Relaxed structures: CoFe

Films of CoFe with (11-20) faces were cut to different thicknesses. Each has the bulk's composition, and bare surfaces. The in-plane lattice was held at the bulk's, and all atoms relaxed.

The (11-20) surface of CoFe (P-6m2), 3.7 Å film, spin-polarized, not the ground state, relaxed in PBE (VASP):
6
Lattice="4.1998 0 0 0 4.3285 0 0 0 15.4996" pbc="T T F"
Fe 0 2.177 6.547
Co 2.1 0.707 6.608
Fe 0 0.081 7.75
Co 2.1 2.809 7.75
Co 2.1 0.707 8.891
Fe 0 2.177 8.952
